Relaxed structures: GeSi5

Hydrostatic pressure was applied to GeSi5. The atoms and the lattice relaxed at each pressure.

GeSi5 (P3m1), at 1 GPa, relaxed in PBE (VASP):
{"group": "P3m1", "cell": {"a": 3.883, "c": 18.989}, "sites": [["Ge", "1a", 0, 0, 0.8759], ["Ge", "1c", "2/3", "1/3", 0.5409], ["Si", "1a", 0, 0, 0.249], ["Si", "1a", 0, 0, 0.3733], ["Si", "1a", 0, 0, 0.7488], ["Si", "1b", "1/3", "2/3", 0.0841], ["Si", "1b", "1/3", "2/3", 0.2083], ["Si", "1b", "1/3", "2/3", 0.5845], ["Si", "1b", "1/3", "2/3", 0.7084], ["Si", "1c", "2/3", "1/3", 0.0434], ["Si", "1c", "2/3", "1/3", 0.4138], ["Si", "1c", "2/3", "1/3", 0.9195]]}

GeSi5 (P3m1), at 2 GPa, relaxed in PBE (VASP):
{"group": "P3m1", "cell": {"a": 3.869, "c": 18.919}, "sites": [["Ge", "1a", 0, 0, 0.8759], ["Ge", "1c", "2/3", "1/3", 0.5409], ["Si", "1a", 0, 0, 0.249], ["Si", "1a", 0, 0, 0.3734], ["Si", "1a", 0, 0, 0.7488], ["Si", "1b", "1/3", "2/3", 0.0841], ["Si", "1b", "1/3", "2/3", 0.2083], ["Si", "1b", "1/3", "2/3", 0.5845], ["Si", "1b", "1/3", "2/3", 0.7084], ["Si", "1c", "2/3", "1/3", 0.0434], ["Si", "1c", "2/3", "1/3", 0.4138], ["Si", "1c", "2/3", "1/3", 0.9195]]}

GeSi5 (P3m1), at 3 GPa, relaxed in PBE (VASP):
{"group": "P3m1", "cell": {"a": 3.856, "c": 18.852}, "sites": [["Ge", "1a", 0, 0, 0.8759], ["Ge", "1c", "2/3", "1/3", 0.5409], ["Si", "1a", 0, 0, 0.249], ["Si", "1a", 0, 0, 0.3734], ["Si", "1a", 0, 0, 0.7488], ["Si", "1b", "1/3", "2/3", 0.0841], ["Si", "1b", "1/3", "2/3", 0.2083], ["Si", "1b", "1/3", "2/3", 0.5845], ["Si", "1b", "1/3", "2/3", 0.7084], ["Si", "1c", "2/3", "1/3", 0.0434], ["Si", "1c", "2/3", "1/3", 0.4138], ["Si", "1c", "2/3", "1/3", 0.9195]]}

GeSi5 (P3m1), at 4 GPa, relaxed in PBE (VASP):
{"group": "P3m1", "cell": {"a": 3.843, "c": 18.788}, "sites": [["Ge", "1a", 0, 0, 0.8758], ["Ge", "1c", "2/3", "1/3", 0.5408], ["Si", "1a", 0, 0, 0.249], ["Si", "1a", 0, 0, 0.3734], ["Si", "1a", 0, 0, 0.7488], ["Si", "1b", "1/3", "2/3", 0.0841], ["Si", "1b", "1/3", "2/3", 0.2084], ["Si", "1b", "1/3", "2/3", 0.5845], ["Si", "1b", "1/3", "2/3", 0.7085], ["Si", "1c", "2/3", "1/3", 0.0434], ["Si", "1c", "2/3", "1/3", 0.4138], ["Si", "1c", "2/3", "1/3", 0.9195]]}
